Relaxed structures: Mg6Bi2N

Films of Mg6Bi2N with (111) faces were cut to different thicknesses. Each has the bulk's composition, and bare surfaces. Indices refer to the conventional cell of the ordered crystal (Fm-3m). The in-plane lattice was held at the bulk's, and all atoms relaxed.

The (111) surface of Mg6Bi2N (Fm-3m), 5.2 Å film, relaxed in r2SCAN (VASP):
9
Lattice="6.3723 0 0 -3.1862 5.5186 0 0 0 15.6012" pbc="T T F"
Bi 0 0 5.961
Mg -1.554 2.782 6.665
Mg 1.554 2.782 6.665
Mg 0 5.474 6.665
N 3.186 1.84 7.801
Mg 1.554 0.897 8.937
Mg 4.818 0.897 8.937
Mg 3.186 3.724 8.937
Bi 0 3.679 9.64

The (111) surface of Mg6Bi2N (Fm-3m), 5.2 Å film, relaxed in PBEsol (VASP):
9
Lattice="6.3677 0 0 -3.1838 5.5145 0 0 0 15.6012" pbc="T T F"
Bi 0 0 5.974
Mg -1.56 2.776 6.653
Mg 1.56 2.776 6.653
Mg 0 5.478 6.653
N 3.184 1.838 7.801
Mg 1.56 0.901 8.948
Mg 4.807 0.901 8.948
Mg 3.184 3.713 8.948
Bi 0 3.676 9.627

The (111) surface of Mg6Bi2N (Fm-3m), 10.4 Å film, relaxed in r2SCAN (VASP):
18
Lattice="6.3723 0 0 -3.1862 5.5186 0 0 0 20.8037" pbc="T T F"
Bi 0 0 6.33
Mg -1.554 2.782 6.572
Mg 1.554 2.782 6.572
Mg 0 5.474 6.572
N 3.186 1.84 7.65
Mg 1.63 0.941 8.968
Mg 4.743 0.941 8.968
Mg 3.186 3.637 8.968
Bi 0 3.679 9.296
Bi 3.186 1.84 11.508
Mg 0 1.882 11.836
Mg -1.556 4.578 11.836
Mg 1.556 4.578 11.836
N 0 3.679 13.154
Mg 3.186 0.045 14.232
Mg 1.632 2.737 14.232
Mg 4.74 2.737 14.232
Bi 0 0 14.474

The (111) surface of Mg6Bi2N (Fm-3m), 10.4 Å film, relaxed in PBEsol (VASP):
18
Lattice="6.3677 0 0 -3.1838 5.5145 0 0 0 20.8037" pbc="T T F"
Bi 0 0 6.306
Mg -1.565 2.773 6.564
Mg 1.565 2.773 6.564
Mg 0 5.484 6.564
N 3.184 1.838 7.667
Mg 1.625 0.938 8.98
Mg 4.742 0.938 8.98
Mg 3.184 3.638 8.98
Bi 0 3.676 9.278
Bi 3.184 1.838 11.526
Mg 0 1.877 11.824
Mg -1.559 4.576 11.824
Mg 1.559 4.576 11.824
N 0 3.676 13.136
Mg 3.184 0.031 14.24
Mg 1.619 2.742 14.24
Mg 4.749 2.742 14.24
Bi 0 0 14.498

The (111) surface of Mg6Bi2N (Fm-3m), 15.6 Å film, relaxed in r2SCAN (VASP):
27
Lattice="6.3723 0 0 -3.1862 5.5186 0 0 0 26.0062" pbc="T T F"
Bi 0 0 6.37
Mg -1.559 2.779 6.547
Mg 1.559 2.779 6.547
Mg 0 5.479 6.547
N 3.186 1.84 7.699
Mg 1.627 0.939 8.961
Mg 4.745 0.939 8.961
Mg 3.186 3.64 8.961
Bi 0 3.679 9.239
Bi 3.186 1.84 11.669
Mg 0 1.904 11.747
Mg -1.537 4.567 11.747
Mg 1.537 4.567 11.747
N 0 3.679 13.003
Bi 0 0 14.337
Mg -1.537 2.792 14.259
Mg 1.537 2.792 14.259
Mg 0 5.454 14.259
Bi 0 3.679 16.767
Mg 1.559 0.9 17.045
Mg 4.813 0.9 17.045
Mg 3.186 3.718 17.045
N 0 0 18.307
Mg 0 1.879 19.459
Mg -1.559 4.579 19.459
Mg 1.559 4.579 19.459
Bi 3.186 1.84 19.636

The (111) surface of Mg6Bi2N (Fm-3m), 15.6 Å film, relaxed in PBEsol (VASP):
27
Lattice="6.3677 0 0 -3.1838 5.5145 0 0 0 26.0062" pbc="T T F"
Bi 0 0 6.374
Mg -1.566 2.772 6.554
Mg 1.566 2.772 6.554
Mg 0 5.485 6.554
N 3.184 1.838 7.717
Mg 1.625 0.938 8.983
Mg 4.743 0.938 8.983
Mg 3.184 3.638 8.983
Bi 0 3.676 9.236
Bi 3.184 1.838 11.67
Mg 0 1.897 11.748
Mg -1.541 4.566 11.748
Mg 1.541 4.566 11.748
N 0 3.676 13.003
Bi 0 0 14.336
Mg -1.541 2.787 14.258
Mg 1.541 2.787 14.258
Mg 0 5.456 14.258
Bi 0 3.676 16.771
Mg 1.559 0.9 17.023
Mg 4.809 0.9 17.023
Mg 3.184 3.714 17.023
N 0 0 18.289
Mg 0 1.868 19.452
Mg -1.566 4.581 19.452
Mg 1.566 4.581 19.452
Bi 3.184 1.838 19.632

The (111) surface of Mg6Bi2N (Fm-3m), 20.8 Å film, relaxed in r2SCAN (VASP):
36
Lattice="6.3723 0 0 -3.1862 5.5186 0 0 0 31.2087" pbc="T T F"
Bi 0 0 6.314
Mg -1.56 2.779 6.505
Mg 1.56 2.779 6.505
Mg 0 5.48 6.505
N 3.186 1.84 7.662
Mg 1.628 0.94 8.923
Mg 4.744 0.94 8.923
Mg 3.186 3.639 8.923
Bi 0 3.679 9.235
Bi 3.186 1.84 11.661
Mg 0 1.909 11.727
Mg -1.533 4.564 11.727
Mg 1.533 4.564 11.727
N 0 3.679 13.04
Mg -1.546 2.787 14.247
Mg 1.546 2.787 14.247
Mg 0 5.464 14.247
Bi 0 0 14.316
Bi 0 3.679 16.892
Mg 1.546 0.892 16.962
Mg 4.827 0.892 16.962
Mg 3.186 3.734 16.962
N 0 0 18.169
Mg 0 1.77 19.482
Bi 3.186 1.84 19.548
Mg -1.654 4.634 19.482
Mg 1.654 4.634 19.482
Bi 0 0 21.974
Mg 3.186 0.04 22.286
Mg 1.628 2.739 22.286
Mg 4.744 2.739 22.286
N 3.186 1.84 23.547
Mg 1.56 0.901 24.704
Mg 4.813 0.901 24.704
Mg 3.186 3.718 24.704
Bi 0 3.679 24.895

The (111) surface of Mg6Bi2N (Fm-3m), 20.8 Å film, relaxed in PBEsol (VASP):
36
Lattice="6.3677 0 0 -3.1838 5.5145 0 0 0 31.2087" pbc="T T F"
Bi 0 0 6.333
Mg -1.566 2.772 6.521
Mg 1.566 2.772 6.521
Mg 0 5.485 6.521
N 3.184 1.838 7.687
Mg 1.624 0.938 8.952
Mg 4.744 0.938 8.952
Mg 3.184 3.639 8.952
Bi 0 3.676 9.233
Bi 3.184 1.838 11.674
Mg 0 1.902 11.73
Mg -1.537 4.564 11.73
Mg 1.537 4.564 11.73
N 0 3.676 13.04
Bi 0 0 14.317
Mg -1.547 2.783 14.252
Mg 1.547 2.783 14.252
Mg 0 5.463 14.252
Bi 0 3.676 16.892
Mg 1.547 0.893 16.956
Mg 4.82 0.893 16.956
Mg 3.184 3.728 16.956
N 0 0 18.169
Mg 0 1.775 19.479
Bi 3.184 1.838 19.535
Mg -1.647 4.627 19.479
Mg 1.647 4.627 19.479
Bi 0 0 21.975
Mg 3.184 0.037 22.257
Mg 1.624 2.739 22.257
Mg 4.744 2.739 22.257
N 3.184 1.838 23.521
Mg 1.566 0.904 24.688
Mg 4.801 0.904 24.688
Mg 3.184 3.706 24.688
Bi 0 3.676 24.876
